Relaxed structures: Zr3Cu4Al2

Films of Zr3Cu4Al2 were cut with (001), (100) or (110) faces. Each has the bulk's composition, and bare surfaces. Indices refer to the conventional cell of the ordered crystal (C2/m). The in-plane lattice was held at the bulk's, and all atoms relaxed.

Zr3Cu4Al2 (C2/m), relaxed in PBEsol (GPAW):
{"group": "C2/m", "cell": {"a": 9.755, "b": 4.203, "c": 7.965, "beta": 117.71}, "sites": [["Al", "4i", 0.1276, 0.5, 0.2933], ["Cu", "4i", 0.0828, 0, 0.4175], ["Cu", "4i", 0.2099, 0.5, 0.046], ["Zr", "2a", 0, 0, 0], ["Zr", "4i", 0.1555, 0.5, 0.6828]]}

The (001) surface of Zr3Cu4Al2 (C2/m), 14.1 Å film, relaxed in r2SCAN (VASP):
18
Lattice="5.3631 0.0306 0 -1.6486 3.8379 0 0 0 25.9656" pbc="T T F"
Zr 3.426 1.472 7.046
Cu 0.891 2.656 7.165
Al 0.711 0.305 7.447
Cu 2.571 3.377 8.825
Cu 2.398 1.03 9.497
Zr -0.253 2.164 9.669
Zr 2.344 3.28 11.534
Al 1.307 0.561 11.664
Cu -0.393 2.104 12.483
Cu 2.939 1.263 13.483
Al 1.24 2.806 14.302
Zr 0.202 0.087 14.432
Zr 2.8 1.203 16.297
Cu 0.149 2.337 16.468
Cu 3.69 3.858 17.141
Al 1.836 3.062 18.519
Cu 1.656 0.711 18.801
Zr 4.483 1.926 18.92

The (001) surface of Zr3Cu4Al2 (C2/m), 14.1 Å film, relaxed in PBEsol (GPAW):
18
Lattice="5.3107 -0.0065 0 -1.6591 3.8625 0 0 0 25.9656" pbc="T T F"
Zr 3.397 1.459 7.121
Cu 0.869 2.661 7.157
Al 0.718 0.308 7.497
Cu 2.521 3.37 8.861
Cu 2.391 1.027 9.543
Zr -0.241 2.184 9.684
Zr 2.302 3.276 11.551
Al 1.292 0.555 11.673
Cu -0.406 2.113 12.469
Cu 2.905 1.248 13.497
Al 1.206 2.806 14.292
Zr 0.197 0.085 14.415
Zr 2.74 1.177 16.282
Cu 0.107 2.334 16.423
Cu 3.629 3.846 17.104
Al 1.781 3.052 18.468
Cu 1.629 0.7 18.809
Zr 4.412 1.895 18.845

The (100) surface of Zr3Cu4Al2 (C2/m), 8.7 Å film, relaxed in r2SCAN (VASP):
18
Lattice="7.9901 0 0 0 4.177 0 0 0 20.9777" pbc="T T F"
Zr 6.848 0 7.019
Cu 1.498 0 7.149
Al 3.951 0 7.068
Cu 5.173 2.089 7.61
Zr 2.455 2.089 8.458
Cu 7.38 2.089 8.783
Al 0.434 0 9.48
Zr 5.474 0 9.574
Cu 2.786 0 10.216
Cu 4.002 2.089 10.761
Zr 1.314 2.089 11.403
Al 6.355 2.089 11.498
Cu 7.399 0 12.194
Zr 4.333 0 12.52
Cu 1.615 0 13.367
Cu 5.29 2.089 13.829
Al 2.838 2.089 13.91
Zr 7.931 2.089 13.958

The (100) surface of Zr3Cu4Al2 (C2/m), 8.7 Å film, relaxed in PBEsol (GPAW):
18
Lattice="7.9653 0 0 0 4.2038 0 0 0 20.9777" pbc="T T F"
Al 3.868 0 7.127
Zr 6.749 0 7.118
Cu 1.423 0 7.202
Cu 5.091 2.102 7.702
Zr 2.396 2.102 8.504
Cu 7.34 2.102 8.809
Al 0.399 0 9.534
Zr 5.432 0 9.59
Cu 2.767 0 10.237
Cu 4.001 2.102 10.741
Zr 1.335 2.102 11.388
Al 6.368 2.102 11.443
Cu 7.393 0 12.169
Zr 4.372 0 12.474
Cu 1.676 0 13.276
Cu 5.344 2.102 13.775
Zr 0.018 2.102 13.86
Al 2.899 2.102 13.851

The (110) surface of Zr3Cu4Al2 (C2/m), 7.6 Å film, relaxed in r2SCAN (VASP):
18
Lattice="5.363 -0.0613 0 -2.0395 7.3277 0 0 0 19.5809" pbc="T T F"
Al 2.75 5.616 6.561
Cu 1.1 0.091 7.002
Zr 1.332 3.074 7.156
Cu 4.097 3.771 7.52
Zr 3.933 0.859 7.739
Cu 0.551 5.589 7.886
Cu 1.201 1.201 9.118
Zr 3.371 5.841 9.412
Al 2.929 2.89 9.526
Al 0.718 6.73 10.055
Zr 0.277 3.779 10.169
Cu 4.486 1.091 10.463
Cu 3.096 4.031 11.695
Zr 1.754 1.434 11.841
Cu -0.449 5.849 12.061
Zr 2.315 6.546 12.425
Cu 4.587 2.201 12.579
Al 0.897 4.004 13.02

The (110) surface of Zr3Cu4Al2 (C2/m), 7.6 Å film, relaxed in PBEsol (GPAW):
18
Lattice="5.3107 0.0105 0 -1.9229 7.1985 0 0 0 19.5809" pbc="T T F"
Al 2.83 5.548 6.524
Cu 1.131 0.082 6.99
Zr 1.397 2.999 7.134
Cu 4.149 3.731 7.529
Zr 3.92 0.876 7.743
Cu 0.676 5.471 7.908
Cu 1.196 1.209 9.11
Zr 3.452 5.811 9.381
Al 2.925 2.897 9.523
Al 0.815 6.637 10.057
Zr 0.287 3.723 10.2
Cu 4.466 1.126 10.471
Cu 3.064 4.063 11.673
Zr 1.742 1.459 11.838
Cu -0.41 5.803 12.051
Zr 2.343 6.535 12.447
Cu 4.532 2.254 12.591
Al 0.909 3.986 13.057
